AlNiP (P-6m2)

This crystal was derived from MgNiP (P-6m2) by replacing Mg by Al.

How was it computed?
We optimised the atoms and lattice with plane-wave PBEsol in VASP, keeping the symmetry. For comparison we relaxed it with the hybrid HSE06 (VASP) and the machine-learned potential SevenNet-0.

Computing times, on virtual CPUs of a shared Intel Xeon server
Method | k-points | One run
PBEsol (VASP) | 11×11×10 | not given
r2SCAN (VASP) | 11×11×10 | not given
HSE06 (VASP) | 10×10×10 | not given
RPA@r2SCAN (VASP) | n/a | not given
SevenNet-0 | n/a | under 1 s on 1 CPU
PBEsol+DMFT (w2dynamics) | 18×20×20 | 5.6 min on 8 CPUs
One run is the wall time to compute the 3-atom cell from scratch, at fixed geometry with those k-points, plus any analysis of its bands, orbitals and charges, which differs between methods. HSE06 (VASP) takes its exact exchange from every second k-point along each axis. The RPA's time for a cell covers about twenty starts of its program, on the primitive cell and several k-meshes, which count as one run. DMFT's k-points and times are for primitive cells, which can have fewer atoms, and one run covers its bands and all the iterations of its loop.

A machine-learned potential finds that this structure, once disturbed, distorts and gains at least 90 meV per atom. PBEsol: This metal's shear constants change too much with the k-mesh or smearing to give. The properties listed below are for a state with no moment on Ni. The formation energy's elemental references include orthorhombic P. HSE06 tends to make a metal's bands too wide and its moments too large, so a GGA is often nearer to measurement. The density of states is a broadened average over interpolated bands, and can be 20% or more from the value at the Fermi level itself.

Where are the atoms?
The crystal is hexagonal (P-6m2). Its primitive cell in POSCAR format:
AlNiP
1.0
3.6974 0 0
-1.8487 3.202 0
0 0 3.3709
Al P Ni
1 1 1
Direct
0 0 0
0.6667 0.3333 0.5
0.3333 0.6667 0.5

What does the calculation predict?
Property | Method and value
Formation energy (eV/atom) | PBEsol gives −0.362, HSE06 gives −0.321, SevenNet-0 gives −0.392
Volume per atom (Å³) | PBEsol gives 13.30, HSE06 gives 13.22, SevenNet-0 gives 13.74
Bulk modulus (GPa) | PBEsol gives 133
Density of states at E_F (states/eV per atom) | PBEsol gives 0.37, HSE06 gives 0.28
Highest phonon at Γ (cm⁻¹) | PBEsol gives 428, SevenNet-0 gives 374

It has no band gap in PBEsol. It has none in HSE06 either. GAM in the program VASP has no result, as it relaxes the crystal to another structure. Dynamical mean-field theory (PBEsol+DMFT in w2dynamics; U = 8.5 eV and J = 0.93 eV on Ni d; a static U of 2 eV on P p) describes the paramagnet at 600 K. Such results depend on U and J, and some true Mott insulators stay metals. The paramagnet is a Fermi liquid. It has a mass enhancement of 1.1 and no large unscreened d moment.

What is known of its stability?
At 0 K, PBEsol finds no imaginary vibration at the zone centre, though SevenNet-0 finds it unstable, with imaginary vibration at the zone centre (down to 56i cm⁻¹). The RPA's numerical error is about 5 meV per atom in a crystal with a clear gap and 15 in one without, or at times three times that, so it doesn't resolve smaller differences. Its formation energies count from magnetic elements whose own energies can be 0.1 to 0.2 eV per atom off. In RPA@r2SCAN (VASP), at the PBEsol geometry and so with some strain energy, this crystal's formation energy from the elements is −0.260 eV/atom.